Relaxed structures: PbO

Sheets with different numbers of (100) layers were taken from layered PbO, stacked as in the bulk. Each sheet stands free in vacuum, and its atoms and in-plane lattice relaxed.

A sheet of PbO (Pbcm), 1 layer, relaxed in r2SCAN+D3(BJ) (VASP):
8
Lattice="5.5839 0 0 0 4.7125 0 0 0 15.7342" pbc="T T F"
Pb 5.506 1.178 6.504
Pb 2.869 3.534 6.504
O 3.315 1.178 7.09
O 5.061 3.534 7.09
O 0.523 1.178 8.644
O 2.269 3.534 8.644
Pb 2.714 1.178 9.231
Pb 0.078 3.534 9.231

A sheet of PbO (Pbcm), 2 layers, relaxed in r2SCAN+D3(BJ) (VASP):
16
Lattice="5.5547 0 0 0 4.7164 0 0 0 21.5983" pbc="T T F"
Pb 5.484 1.179 6.437
Pb 2.848 3.537 6.437
O 3.293 1.179 7.015
O 5.039 3.537 7.015
O 0.517 1.179 8.585
O 2.26 3.537 8.585
Pb 2.707 1.179 9.166
Pb 0.07 3.537 9.166
Pb 5.485 1.179 12.433
Pb 2.847 3.537 12.433
O 3.295 1.179 13.014
O 5.037 3.537 13.014
O 0.516 1.179 14.583
O 2.262 3.537 14.583
Pb 2.707 1.179 15.161
Pb 0.07 3.537 15.161

A sheet of PbO (Pbcm), 3 layers, relaxed in r2SCAN+D3(BJ) (VASP):
24
Lattice="5.5448 0 0 0 4.7185 0 0 0 27.4624" pbc="T T F"
Pb 5.476 1.18 6.399
Pb 2.841 3.539 6.399
O 3.285 1.18 6.976
O 5.032 3.539 6.976
O 0.514 1.18 8.548
O 2.258 3.539 8.548
Pb 2.704 1.18 9.128
Pb 0.068 3.539 9.128
Pb 5.479 1.18 12.367
Pb 2.838 3.539 12.367
O 3.29 1.18 12.939
O 5.028 3.539 12.939
O 0.517 1.18 14.523
O 2.255 3.539 14.523
Pb 2.707 1.18 15.095
Pb 0.065 3.539 15.095
Pb 5.477 1.18 18.335
Pb 2.84 3.539 18.335
O 3.287 1.18 18.914
O 5.03 3.539 18.914
O 0.513 1.18 20.487
O 2.26 3.539 20.487
Pb 2.704 1.18 21.064
Pb 0.069 3.539 21.064

A sheet of PbO (Pbcm), 3 layers, relaxed in LDA (CP2K):
24
Lattice="5.4347 0 0 0 4.6253 0 0 0 27.4624" pbc="T T F"
Pb 5.375 1.156 6.6
Pb 2.777 3.469 6.6
O 3.221 1.156 7.155
O 4.931 3.469 7.155
O 0.506 1.156 8.718
O 2.211 3.469 8.718
Pb 2.658 1.156 9.279
Pb 0.059 3.469 9.279
Pb 5.377 1.156 12.389
Pb 2.775 3.469 12.389
O 3.227 1.156 12.948
O 4.926 3.469 12.948
O 0.509 1.156 14.515
O 2.208 3.469 14.515
Pb 2.659 1.156 15.074
Pb 0.058 3.469 15.074
Pb 5.375 1.156 18.183
Pb 2.777 3.469 18.183
O 3.223 1.156 18.745
O 4.929 3.469 18.745
O 0.504 1.156 20.307
O 2.213 3.469 20.307
Pb 2.658 1.156 20.863
Pb 0.059 3.469 20.863
